Relaxed structures: Co5Pd

One point defect at a time was put into Co5Pd: Pd-on-Co antisite (site 2 of 5); Co vacancy (site 4 of 5). The perfect cell has 36 atoms. Its lattice was held, and the atoms relaxed.

Co5Pd (Cm), spin-polarized, relaxed in PBEsol:
{"group": "Cm", "cell": {"a": 9.216, "b": 2.536, "c": 5.949, "beta": 104.99}, "sites": [["Co", "2a", 0.0239, 0.5, 0.793], ["Co", "2a", 0.1396, 0, 0.5354], ["Co", "2a", 0.3114, 0.5, 0.854], ["Co", "2a", 0.3644, 0.5, 0.4803], ["Co", "2a", 0.4695, 0, 0.2024], ["Pd", "2a", 0.1913, 0, 0.135]]}

A neutral Pd-on-Co antisite (site 2 of 5) in Co5Pd (Cm), 36-atom cell, spin-polarized, relaxed in PBEsol:
36
Lattice="-3.0614 3.8035 -5.7508 -3.0614 -3.8035 -5.7508 -9.2162 0 -0.0135" pbc="T T T"
Co -13.838 -0.036 -10.682
Co -11.274 -0.001 -10.326
Co -12.731 -1.268 -8.845
Co -8.129 -0.009 -8.834
Co -12.709 1.254 -8.814
Co -10.287 -1.268 -8.529
Co -5.666 -0.004 -8.51
Co -10.276 1.266 -8.532
Co -11.674 -2.569 -6.966
Co -11.674 0.033 -6.966
Co -7.049 -1.268 -6.924
Co -7.069 1.265 -6.914
Co -11.683 2.536 -6.926
Pd -9.192 -2.544 -6.564
Pd -9.192 0.008 -6.564
Pd -4.59 -1.268 -6.524
Pd -4.615 1.268 -6.525
Pd -9.223 2.536 -6.537
Co -6.152 -2.538 -4.92
Pd -10.786 -1.268 -4.933
Co -6.152 0.002 -4.92
Co -10.777 1.304 -4.931
Co -6.165 2.536 -4.918
Co -8.186 -1.268 -4.57
Co -8.213 1.268 -4.575
Co -3.609 2.536 -4.555
Co -3.667 -2.564 -4.53
Co -3.667 0.029 -4.53
Co -5.088 -1.268 -3.074
Co -9.647 0.014 -3.063
Co -5.068 1.277 -3.083
Co -7.215 0.002 -2.781
Co -2.604 1.272 -2.759
Co -2.67 -1.268 -2.712
Co -4.008 0.002 -1.163
Pd -1.553 0 -0.774

A neutral Co vacancy (site 4 of 5) in Co5Pd (Cm), 36-atom cell, spin-polarized, relaxed in PBEsol:
35
Lattice="-3.0614 3.8035 -5.7508 -3.0614 -3.8035 -5.7508 -9.2162 0 -0.0135" pbc="T T T"
Co -13.832 0 -10.668
Co -11.267 0 -10.305
Co -12.739 -1.272 -8.847
Co -8.13 0 -8.835
Co -12.739 1.272 -8.847
Co -10.274 -1.266 -8.515
Co -5.683 0 -8.523
Co -10.274 1.266 -8.515
Co -11.671 -2.536 -6.918
Co -7.077 -1.268 -6.915
Co -11.675 0 -6.923
Co -7.077 1.268 -6.915
Co -11.671 2.536 -6.918
Pd -9.216 -2.535 -6.52
Pd -4.61 -1.271 -6.541
Pd -9.222 0 -6.507
Pd -4.61 1.271 -6.541
Pd -9.216 2.535 -6.52
Co -6.165 -2.54 -4.93
Co -10.764 -1.273 -4.903
Co -6.146 0 -4.926
Co -10.764 1.273 -4.903
Co -6.165 2.54 -4.93
Co -3.613 -2.546 -4.582
Co -3.601 0 -4.567
Co -3.613 2.546 -4.582
Co -8.216 -1.249 -4.528
Co -8.216 1.249 -4.528
Co -5.072 -1.269 -3.087
Co -5.072 1.269 -3.087
Co -2.639 -1.29 -2.774
Co -7.218 0 -2.77
Co -2.639 1.29 -2.774
Co -4.01 0 -1.177
Pd -1.534 0 -0.862
